Relaxed structures: NbCrN2

In NbCrN2, a fraction x of the Nb atoms was replaced by Ta. Every composition used one cell of 12 atoms with 3 of these sites, and the atoms and the lattice relaxed.

NbCrN2 (P3m1), spin-polarized, relaxed in r2SCAN (VASP):
{"group": "P3m1", "cell": {"a": 3.154, "c": 5.541}, "sites": [["Cr", "1a", 0, 0, 0.3854], ["N", "1a", 0, 0, 0.0361], ["N", "1c", "2/3", "1/3", 0.4819], ["Nb", "1c", "2/3", "1/3", 0.8466]]}

TaNb2Cr3N6 (P31m), spin-polarized, relaxed in PBEsol (Quantum ESPRESSO):
{"group": "P31m", "cell": {"a": 5.412, "c": 5.389}, "sites": [["Cr", "3c", 0, 0.3318, 0.3963], ["N", "1a", 0, 0, 0.4781], ["N", "2b", "1/3", "2/3", 0.4635], ["N", "3c", 0, 0.3327, 0.0409], ["Nb", "2b", "1/3", "2/3", 0.84], ["Ta", "1a", 0, 0, 0.8532]]}

Ta2NbCr3N6 (P31m), spin-polarized, relaxed in PBEsol (Quantum ESPRESSO):
{"group": "P31m", "cell": {"a": 5.41, "c": 5.391}, "sites": [["Cr", "3c", 0, 0.3346, 0.3977], ["N", "1a", 0, 0, 0.4586], ["N", "2b", "1/3", "2/3", 0.4724], ["N", "3c", 0, 0.3345, 0.0407], ["Nb", "1a", 0, 0, 0.8357], ["Ta", "2b", "1/3", "2/3", 0.8478]]}

TaCrN2 (P3m1), spin-polarized, relaxed in r2SCAN (VASP):
{"group": "P3m1", "cell": {"a": 3.143, "c": 5.567}, "sites": [["Cr", "1a", 0, 0, 0.6138], ["N", "1a", 0, 0, 0.9634], ["N", "1c", "2/3", "1/3", 0.5172], ["Ta", "1c", "2/3", "1/3", 0.1556]]}

TaCrN2 (P3m1), spin-polarized, relaxed in PBEsol (Quantum ESPRESSO):
{"group": "P3m1", "cell": {"a": 3.122, "c": 5.392}, "sites": [["Cr", "1a", 0, 0, 0.3994], ["N", "1a", 0, 0, 0.0404], ["N", "1c", "2/3", "1/3", 0.4671], ["Ta", "1c", "2/3", "1/3", 0.8431]]}
